Relaxed structures: NaLaHf2O6

In NaLaHf2O6, one Hf atom in 8 was replaced by Zr, Nb or Sb. All runs used one cell of 40 atoms, in which the atoms and the lattice relaxed.

NaLaHf2O6 (Imm2), relaxed in r2SCAN:
{"group": "Imm2", "cell": {"a": 5.768, "b": 8.045, "c": 5.721}, "sites": [["Hf", "4d", 0, 0.248, 0.9982], ["La", "2b", 0, 0.5, 0.4821], ["Na", "2a", 0, 0, 0.5123], ["O", "2a", 0, 0, 0.0893], ["O", "2b", 0, 0.5, 0.8951], ["O", "8e", 0.2431, 0.3029, 0.2562]]}

Zr substituting for Hf in NaLaHf2O6 (Imm2), 1 in 8, relaxed in r2SCAN:
40
Lattice="-5.7724 0.0011 -5.7246 -5.7724 -0.0011 5.7246 0 8.0499 5.723" pbc="T T T"
O -5.772 0.002 -5.217
Na -5.772 0.004 -2.797
O -7.255 1.592 -1.399
O -4.29 1.592 -1.399
O -5.772 4.027 -0.596
La -8.667 0.006 -0.103
La -2.878 0.006 -0.103
Hf -5.772 1.998 -0.013
Hf -5.772 6.056 -0.011
Na -8.654 4.024 0.071
Na -2.89 4.024 0.071
O -5.772 0.009 0.521
O -10.141 2.435 1.465
O -7.177 2.44 1.463
O -4.368 2.44 1.463
O -1.404 2.435 1.465
O -7.175 5.617 1.467
O -4.37 5.617 1.467
O -8.653 -0.001 2.259
O -2.892 -0.001 2.259
La -5.772 4.023 2.75
Na -5.772 0 2.938
Hf -8.657 2.028 2.85
Hf -2.888 2.028 2.85
Hf -8.659 6.021 2.852
Hf -2.886 6.021 2.852
O -8.647 4.024 3.374
O -2.898 4.024 3.374
O -7.255 1.582 4.327
O -4.289 1.582 4.327
O -10.063 6.461 4.329
O -7.265 6.477 4.328
O -4.28 6.477 4.328
O -1.482 6.461 4.329
O -5.772 4.014 5.109
Hf -5.772 1.997 5.711
Zr -5.772 6.055 5.715
O -7.176 5.594 7.203
O -4.369 5.594 7.203
La -5.772 4.018 8.49

Zr substituting for Hf in NaLaHf2O6 (Imm2), 1 in 8, relaxed in PBEsol:
40
Lattice="-5.754 0.0011 -5.7062 -5.754 -0.0011 5.7062 0 8.0196 5.7046" pbc="T T T"
O -5.754 0.002 -5.196
Na -5.754 0.003 -2.792
O -7.239 1.576 -1.387
O -4.269 1.576 -1.387
O -5.754 4.012 -0.61
La -8.638 0.005 -0.112
La -2.87 0.005 -0.112
Hf -5.754 1.991 -0.014
Hf -5.754 6.033 -0.013
Na -8.629 4.009 0.064
Na -2.879 4.009 0.064
O -5.754 0.007 0.52
O -10.116 2.436 1.467
O -7.146 2.438 1.465
O -4.362 2.438 1.465
O -1.392 2.436 1.467
O -7.145 5.586 1.47
O -4.363 5.586 1.47
O -8.626 -0.001 2.237
O -2.882 -0.001 2.237
La -5.754 4.007 2.733
Hf -8.629 2.02 2.84
Hf -2.879 2.02 2.84
Hf -8.631 5.999 2.841
Hf -2.877 5.999 2.841
Na -5.754 -0.001 2.921
O -8.619 4.008 3.366
O -2.889 4.008 3.366
O -7.239 1.567 4.321
O -4.269 1.567 4.321
O -10.023 6.446 4.322
O -1.485 6.446 4.322
O -7.248 6.46 4.322
O -4.26 6.46 4.322
O -5.754 4.001 5.079
Hf -5.754 1.99 5.692
Zr -5.754 6.032 5.695
O -7.145 5.566 7.186
O -4.363 5.566 7.186
La -5.754 4.004 8.452

Nb substituting for Hf in NaLaHf2O6 (Imm2), 1 in 8, spin-polarized, relaxed in r2SCAN:
40
Lattice="-5.7691 -0.0052 -5.7172 -5.7691 0.0052 5.7172 0 8.0105 5.7245" pbc="T T T"
O -7.258 1.543 -1.37
O -4.28 1.543 -1.37
O -5.769 3.985 -0.629
Hf -5.769 2.014 -0.021
Hf -5.769 6.006 -0.013
Na -8.674 4.004 0.075
Na -2.864 4.004 0.075
O -5.769 7.998 0.538
O -7.166 5.551 1.447
O -4.372 5.551 1.447
O -7.159 2.401 1.48
O -4.379 2.401 1.48
O -10.142 2.46 1.486
O -1.396 2.46 1.486
O -8.67 0.01 2.261
O -2.868 0.01 2.261
La -5.769 4.014 2.788
Na -5.769 0.034 2.938
Hf -8.659 2.021 2.862
Hf -2.879 2.021 2.862
Hf -8.631 5.994 2.852
Hf -2.907 5.994 2.852
Na -5.769 7.989 2.968
O -8.634 4.008 3.38
O -2.904 4.008 3.38
O -7.248 1.6 4.346
O -4.29 1.6 4.346
O -10.061 6.426 4.31
O -7.213 6.418 4.288
O -4.325 6.418 4.288
O -1.477 6.426 4.31
O -5.769 4.069 5.188
La -8.621 7.959 5.63
La -2.917 7.959 5.63
Hf -5.769 1.965 5.737
Nb -5.769 6.029 5.721
O -5.769 7.947 6.211
O -7.227 5.642 7.14
O -4.312 5.642 7.14
La -5.769 4.099 8.414

Nb substituting for Hf in NaLaHf2O6 (Imm2), 1 in 8, spin-polarized, relaxed in PBEsol:
40
Lattice="-5.7477 -0.0083 -5.6935 -5.7477 0.0083 5.6935 0 7.9824 5.7052" pbc="T T T"
O -7.243 1.516 -1.343
O -4.252 1.516 -1.343
O -5.748 3.964 -0.646
Hf -5.748 2.006 -0.017
Hf -5.748 5.978 -0.014
Na -8.636 3.977 0.073
Na -2.86 3.977 0.073
O -5.748 7.961 0.55
O -7.139 5.513 1.435
O -4.356 5.513 1.435
O -7.122 2.398 1.494
O -4.373 2.398 1.494
O -10.116 2.473 1.501
O -1.38 2.473 1.501
O -8.65 0.015 2.243
O -2.845 0.015 2.243
La -5.748 4.006 2.776
Hf -8.595 5.973 2.838
Hf -2.9 5.973 2.838
Na -5.748 0.049 2.926
Hf -8.63 2.016 2.859
Hf -2.865 2.016 2.859
Na -5.748 7.971 2.956
O -8.604 3.997 3.374
O -2.891 3.997 3.374
O -7.232 1.588 4.348
O -4.264 1.588 4.348
O -10.023 6.409 4.285
O -7.17 6.388 4.271
O -4.325 6.388 4.271
O -1.472 6.409 4.285
O -5.748 4.056 5.166
La -8.589 7.912 5.608
La -2.907 7.912 5.608
Hf -5.748 1.958 5.725
Nb -5.748 6.009 5.695
O -5.748 7.915 6.188
O -7.206 5.645 7.082
O -4.289 5.645 7.082
La -5.748 4.117 8.366

Sb substituting for Hf in NaLaHf2O6 (Imm2), 1 in 8, spin-polarized, relaxed in r2SCAN:
40
Lattice="-5.7762 0.0032 -5.7299 -5.7762 -0.0032 5.7299 0 8.0601 5.7254" pbc="T T T"
Na -5.776 0.012 -2.801
O -7.26 1.606 -1.398
O -4.293 1.606 -1.398
O -5.776 4.027 -0.594
La -8.676 0.01 -0.099
La -2.876 0.01 -0.099
Hf -5.776 2.005 -0.015
Hf -5.776 6.063 -0.017
Na -8.665 4.025 0.072
Na -2.887 4.025 0.072
O -5.776 8.056 0.501
O -5.776 0.011 0.551
O -10.149 2.428 1.473
O -7.18 2.441 1.465
O -4.372 2.441 1.465
O -1.403 2.428 1.473
O -7.182 5.629 1.459
O -4.37 5.629 1.459
O -8.652 0.001 2.26
O -2.9 0.001 2.26
La -5.776 4.037 2.74
Hf -8.656 2.03 2.857
Hf -2.897 2.03 2.857
Hf -8.663 6.034 2.852
Hf -2.89 6.034 2.852
O -8.636 4.031 3.374
O -2.917 4.031 3.374
O -7.266 1.566 4.339
O -4.287 1.566 4.339
O -10.069 6.461 4.328
O -7.27 6.536 4.303
O -4.283 6.536 4.303
O -1.483 6.461 4.328
O -5.776 3.98 5.086
Hf -5.776 1.988 5.721
Sb -5.776 6.072 5.717
O -7.19 5.585 7.209
O -4.362 5.585 7.209
La -5.776 4.006 8.5
Na -5.776 8.056 8.68

Sb substituting for Hf in NaLaHf2O6 (Imm2), 1 in 8, spin-polarized, relaxed in PBEsol (doubtful):
40
Lattice="-5.7585 0.0034 -5.7132 -5.7585 -0.0034 5.7132 0 8.0321 5.7084" pbc="T T T"
Na -5.759 0.012 -2.802
O -7.245 1.593 -1.386
O -4.272 1.593 -1.386
O -5.759 4.015 -0.607
La -8.648 0.01 -0.108
La -2.869 0.01 -0.108
Hf -5.759 1.997 -0.013
Hf -5.759 6.044 -0.018
Na -8.633 4.01 0.067
Na -2.885 4.01 0.067
O -5.759 8.03 0.501
O -5.759 0.02 0.562
O -10.126 2.425 1.478
O -7.151 2.449 1.469
O -4.366 2.449 1.469
O -1.391 2.425 1.478
O -7.154 5.603 1.46
O -4.363 5.603 1.46
O -8.62 0.002 2.237
O -2.897 0.002 2.237
La -5.759 4.03 2.717
Hf -8.627 2.024 2.848
Hf -2.89 2.024 2.848
Hf -8.639 6.013 2.842
Hf -2.878 6.013 2.842
Na -5.759 0 2.945
O -8.612 4.017 3.369
O -2.905 4.017 3.369
O -7.251 1.55 4.336
O -4.266 1.55 4.336
O -10.03 6.451 4.323
O -7.25 6.517 4.29
O -4.267 6.517 4.29
O -1.487 6.451 4.323
O -5.759 3.968 5.055
Hf -5.759 1.981 5.702
Sb -5.759 6.044 5.7
O -7.168 5.547 7.193
O -4.349 5.547 7.193
La -5.759 3.981 8.471
